Crystal record: Ni4Ge8Si (I41/a)

The starting structure is that of Cu4SiP8 (I41/a), with Cu replaced by Ni, and P replaced by Ge.

VASP relaxed the atoms and the lattice in PBE, with PBE PAW potentials (Si, Ni_pv, Ge_d), a 520 eV cutoff, Gaussian smearing of 0.1 eV and 6×6×6 k-points along the computed cell's own vectors. The spins are collinear and spin–orbit coupling is left out, so no moment has an orbital part. An atom's moment is the part within a sphere round it, so the atoms' moments needn't add up to the cell's.

Computing times, on virtual CPUs of a shared Intel Xeon server
Method | k-points | Work | Runs | Total CPU time
PBE (VASP) | 6×6×6 | 1 cell of 26 atoms, relaxed | 5 | 45 h
A total includes any relaxation, mostly from another method's geometry, and further runs for band edges, spin states, other properties or references, whose cells and meshes can differ.

The atoms moved far, or the cell changed much in shape, as it relaxed. So its bonds may not be those of the starting structure. The PBE formation energy is against the pure elements, each relaxed by the same method, and has no fitted corrections. In a test on known compounds, such values lay typically 0.05 eV per atom from measured enthalpies, and over 0.18 in one case of ten. It doesn't show whether the crystal is stable against other compounds.

The crystal is tetragonal (I41/a). Its 26-atom cell in POSCAR format:
Ni4Ge8Si
1.0
-7.098 7.098 2.1467
7.098 -7.098 2.1467
7.098 7.098 -2.1467
Si Ni Ge
2 8 16
Direct
0 0 0
0.75 0.25 0.5
0.1287 0.802 0.2377
0.641 0.3787 0.8267
0.552 0.8143 0.1733
0.5643 0.891 0.7623
0.6213 0.448 0.2623
0.109 0.8713 0.6733
0.198 0.4357 0.3267
0.1857 0.359 0.7377
0.1878 0.5032 0.5503
0.2532 0.2029 0.8154
0.3625 0.8122 0.3154
0.7971 0.6125 0.0503
0.5622 0.7468 0.9497
0.4968 0.0471 0.6846
0.3875 0.4378 0.1846
0.9529 0.6375 0.4497
0.946 0.3075 0.106
0.5899 0.196 0.1385
0.0575 0.4514 0.8615
0.2014 0.8399 0.894
0.804 0.9425 0.394
0.1601 0.054 0.3615
0.6925 0.7986 0.6385
0.5486 0.4101 0.606

Spin moments in μB, in the same order of atoms:
PBE: 0.00 0.00 0.00 0.00 0.00 0.00 0.00 0.00 0.00 0.00 0.00 0.00 0.00 0.00 0.00 0.00 0.00 0.00 0.00 0.00 0.00 0.00 0.00 0.00 0.00 0.00

Property | Method and value
Net spin moment of the 26-atom cell | PBE gives 0.00 μB
Formation energy | PBE gives 0.020 eV/atom
Volume | PBE gives 16.64 Å³ per atom

In PBE the state given has no atom with a moment of 0.1 μB or more, and no gap or one of under 0.1 eV. Its spins started with sizes of 1.5 μB on Ni. The crystal was first relaxed from a start with parallel spins, and two other patterns of signs were then tried at that geometry. Both ended with much the same moments as the first. An order that wasn't tried may lie lower. The relaxation kept the symmetry of the atoms and their starting spins. Any distortions of under 0.02 Å were then averaged out.